Computed properties of Sr2PI (P-3m1)

This crystal was derived from Ba2PI (P-3m1) by replacing Ba by Sr.

Method
Structure relaxed by r2SCAN in the program VASP. Also run on that structure: the hybrid HSE06 (VASP).

Computing times, on virtual CPUs of a shared Intel Xeon server
Method | k-points | One run
r2SCAN (VASP) | 7×7×3 | not given
TPSS (Quantum ESPRESSO) | 7×7×3 | 4.8 min on 1 CPU
TASK (GPAW) | 7×7×3 | not given
HSE06 (VASP) | 4×4×2 | not given
HSE03 (VASP) | 4×4×2 | not given
One run is the wall time to compute the 4-atom cell from scratch, at fixed geometry with those k-points, plus any analysis of its bands, orbitals and charges, which differs between methods.

Spin-orbit coupling is left out of the properties listed below, though the crystal holds I. The formation energy's elemental references include the I2 molecule and orthorhombic P. For the thermal conductivity, force constants were fitted to randomly displaced supercells, with k-meshes of their own, for the phonons' Boltzmann equation with three-phonon, four-phonon and isotope scattering. The crystal is perfect, ordered and at its 0 K volume, and conduction and scattering by electrons are left out. With r2SCAN or PBEsol, half of about 90 measured crystals came within a fifth and nine in ten within a factor of 2, not counting the softest and most anharmonic, for which no value is given. Heat that tunnels between modes is added, by Wigner's formula. Where no program gave Born charges under r2SCAN, PBEsol's were used, which in eleven tests changed a value by up to 4%. Where vibrations are sensitive to thermal motion, as here, PBEsol has typically come out a sixth too low. A learned potential lacks long-range dipole forces, and is typically 10 to 25% from DFT.

Structure
The crystal is trigonal (P-3m1). Its primitive cell in fractional coordinates:
a, b, c = 4.45, 4.45, 8.269 Å; α, β, γ = 90°, 90°, 120°
P 0 0 0
I 0 0 0.5
Sr 0.3333 0.6667 0.1908
Sr 0.6667 0.3333 0.8092

Stability
At 0 K, r2SCAN finds no imaginary vibration at the zone centre.

Properties
Method | Band gap (eV) | Formation energy (eV/atom) | Volume per atom (Å³) | Mean lattice thermal conductivity at 300 K (W/(m K))
r2SCAN | 1.76 | −1.654 | 35.45 | 1.35
HSE06 | 2.20 | n/a | n/a | n/a

In r2SCAN the gap is indirect; the valence edge is mainly P p; the conduction edge is mainly Sr d. The machine-learned potential PET-OMat-S disagrees on the mean lattice thermal conductivity at 300 K, giving 1.01 W/(m K).